Relaxed structures: RuRhCoAl3

Films of RuRhCoAl3 with (010) faces were cut to different thicknesses. Each has the bulk's composition, and bare surfaces. Indices refer to the conventional cell of the ordered crystal (Amm2). The in-plane lattice was held at the bulk's, and all atoms relaxed.

The (010) surface of RuRhCoAl3 (Amm2), 10.3 Å film, relaxed in PBEsol:
30
Lattice="2.9503 0 0 0 12.3734 0 0 0 21.2591" pbc="T T F"
Al 0 10.366 6.413
Al 0 1.983 6.476
Rh 1.475 4.139 6.538
Al 0 6.206 6.521
Ru 1.475 8.259 6.533
Co 1.475 12.352 6.621
Al 0 4.158 8.546
Al 0 0.017 8.59
Ru 1.475 2.052 8.584
Co 1.475 6.179 8.583
Al 0 8.194 8.559
Rh 1.475 10.335 8.576
Al 0 2.008 10.63
Rh 1.475 4.175 10.63
Al 0 6.214 10.63
Ru 1.475 8.236 10.63
Al 0 10.331 10.63
Co 1.475 12.343 10.63
Al 0 0.017 12.67
Ru 1.475 2.052 12.675
Al 0 4.158 12.713
Co 1.475 6.179 12.676
Al 0 8.194 12.701
Rh 1.475 10.335 12.683
Co 1.475 12.352 14.638
Rh 1.475 4.139 14.721
Al 0 6.206 14.739
Ru 1.475 8.259 14.726
Al 0 1.983 14.783
Al 0 10.366 14.846

The (010) surface of RuRhCoAl3 (Amm2), 10.3 Å film, relaxed in r2SCAN:
30
Lattice="2.9552 0 0 0 12.3964 0 0 0 21.2591" pbc="T T F"
Al 0 10.377 6.438
Al 0 1.985 6.486
Rh 1.478 4.153 6.529
Al 0 6.223 6.528
Ru 1.478 8.27 6.521
Co 1.478 12.372 6.601
Al 0 4.161 8.542
Al 0 8.212 8.547
Al 0 0.02 8.577
Ru 1.478 2.053 8.583
Co 1.478 6.19 8.579
Rh 1.478 10.361 8.581
Al 0 2.013 10.63
Rh 1.478 4.187 10.63
Al 0 6.227 10.63
Ru 1.478 8.246 10.63
Al 0 10.346 10.63
Co 1.478 12.368 10.63
Al 0 0.02 12.682
Ru 1.478 2.053 12.676
Al 0 4.161 12.717
Co 1.478 6.19 12.68
Al 0 8.212 12.712
Rh 1.478 10.361 12.678
Rh 1.478 4.153 14.73
Al 0 6.223 14.731
Ru 1.478 8.27 14.738
Co 1.478 12.372 14.658
Al 0 1.985 14.773
Al 0 10.377 14.821
